Relaxed structures: InB2N3

In InB2N3, every B atom was replaced by P or Ga. Each began in the structure of InB2N3, and the atoms and the lattice relaxed within its symmetry.

InGa2N3 (Imm2), relaxed in PBE (ABINIT):
{"group": "Imm2", "cell": {"a": 3.321, "b": 10.007, "c": 4.73}, "sites": [["Ga", "4d", 0, 0.3305, 0.1228], ["In", "2a", 0, 0, 0.122], ["N", "2b", 0, 0.5, 0.9125], ["N", "4d", 0, 0.1786, 0.8559]]}
